Crystal record: Tl4AsP3S8Se8 (C2)

This crystal was built from InPS2Se2 (C2) by replacing 25% of the P by As in an ordered pattern, then replacing In by Tl.

Structure relaxed by r2SCAN in the program VASP. Also run on that structure: the hybrid HSE06 (VASP). Relaxed separately: PBEsol (VASP).

Computing times, on virtual CPUs of a shared Intel Xeon server
Method | k-points | One run
r2SCAN (VASP) | 3×3×3 | not given
r2SCAN (GPAW) | 3×3×3 | 45 min on 8 CPUs
PBEsol (VASP) | 3×3×3 | not given
r2SCAN+rVV10 (VASP) | 3×3×3 | not given
TASK (VASP) | 3×3×3 | not given
HSE06 (VASP) | 2×2×2 | not given
One run is the wall time to compute the 24-atom cell from scratch, at fixed geometry with those k-points, plus any analysis of its bands, orbitals and charges, which differs between methods. Semilocal runs correct the energies, forces and stresses of HSE06 (VASP) for a coarse k-mesh, and a single run's time leaves them out.

Spin-orbit coupling is left out of the properties listed below, though the crystal holds Tl. The formation energy's elemental references include orthorhombic P and the S8 molecule. The HSE06 k-mesh is coarse, which can put its gap about 0.05 eV off.

data_Tl4AsP3S8Se8
_symmetry_space_group_name_H-M 'C2'
_symmetry_Int_Tables_number 5
_cell_length_a 18.498
_cell_length_b 9.447
_cell_length_c 8.483
_cell_angle_alpha 90
_cell_angle_beta 115.13
_cell_angle_gamma 90
loop_
_atom_site_label
_atom_site_fract_x
_atom_site_fract_y
_atom_site_fract_z
As1 0 0.8705 0
P1 0.251 0.369 0.2509
P2 0 0.3655 0.5
S1 0.2417 0.2567 0.039
S2 0.0092 0.2561 0.7137
S3 0.2615 0.2614 0.467
S4 0.0105 0.7501 0.2262
Se1 0.1158 0.0063 0.0816
Se2 0.1401 0.496 0.1721
Se3 0.1109 0.4919 0.5775
Se4 0.3607 0.4983 0.3268
Tl1 0.1273 0.118 0.3792
Tl2 0.3758 0.1113 0.1276

Method | Band gap (eV) | Formation energy (eV/atom) | Volume per atom (Å³) | Harmonic-mean hole mass (m_e)
r2SCAN | 1.20 | −0.202 | 27.96 | 0.65
HSE06 | 1.78 | n/a | n/a | 0.67
PBEsol | 0.62 | −0.113 | 26.34 | 0.51

In r2SCAN the valence edge is mainly Se p and S p.

At 0 K, the machine-learned potential PET-OMat-S finds no imaginary vibration in a supercell of 48 atoms.